Relaxed structures: Co2PtPd2Ni3

Shear strain was applied to Co2PtPd2Ni3 between [001] and [100]. The strain is the decrease of the right angle between them, in hundredths of a radian. Indices refer to the conventional cell of the ordered crystal (Pmm2). Only the atoms relaxed in the strained cells.

Co2PtPd2Ni3 (Pmm2), +1.5% shear strain between [001] and [100], spin-polarized, relaxed in PBEsol (VASP):
{"group": "Pm", "cell": {"a": 3.597, "b": 3.686, "c": 7.346, "beta": 90.86}, "sites": [["Co", "1a", 0.0004, 0, 0.9986], ["Co", "1a", 0.9995, 0, 0.4999], ["Ni", "1b", 0.0006, 0.5, 0.7397], ["Ni", "1b", 0.4997, 0.5, 0.5001], ["Ni", "1b", 0.9995, 0.5, 0.2608], ["Pd", "1a", 0.4982, 0, 0.2595], ["Pd", "1b", 0.5003, 0.5, 0.0014], ["Pt", "1a", 0.5017, 0, 0.74]]}

Co2PtPd2Ni3 (Pmm2), +3% shear strain between [001] and [100], spin-polarized, relaxed in PBEsol (VASP):
{"group": "Pm", "cell": {"a": 3.597, "b": 3.686, "c": 7.347, "beta": 91.72}, "sites": [["Co", "1a", 0.0008, 0, 0.9986], ["Co", "1a", 0.9991, 0, 0.4999], ["Ni", "1b", 0.0013, 0.5, 0.7396], ["Ni", "1b", 0.4995, 0.5, 0.5001], ["Ni", "1b", 0.999, 0.5, 0.2609], ["Pd", "1a", 0.4964, 0, 0.2595], ["Pd", "1b", 0.5005, 0.5, 0.0014], ["Pt", "1a", 0.5034, 0, 0.7399]]}

Co2PtPd2Ni3 (Pmm2), +4.5% shear strain between [001] and [100], spin-polarized, relaxed in PBEsol (VASP):
{"group": "Pm", "cell": {"a": 3.597, "b": 3.686, "c": 7.348, "beta": 92.58}, "sites": [["Co", "1a", 0.0013, 0, 0.9986], ["Co", "1a", 0.9986, 0, 0.4999], ["Ni", "1b", 0.002, 0.5, 0.7394], ["Ni", "1b", 0.4992, 0.5, 0.5001], ["Ni", "1b", 0.9984, 0.5, 0.2612], ["Pd", "1a", 0.4946, 0, 0.2596], ["Pd", "1b", 0.5008, 0.5, 0.0014], ["Pt", "1a", 0.5051, 0, 0.7398]]}
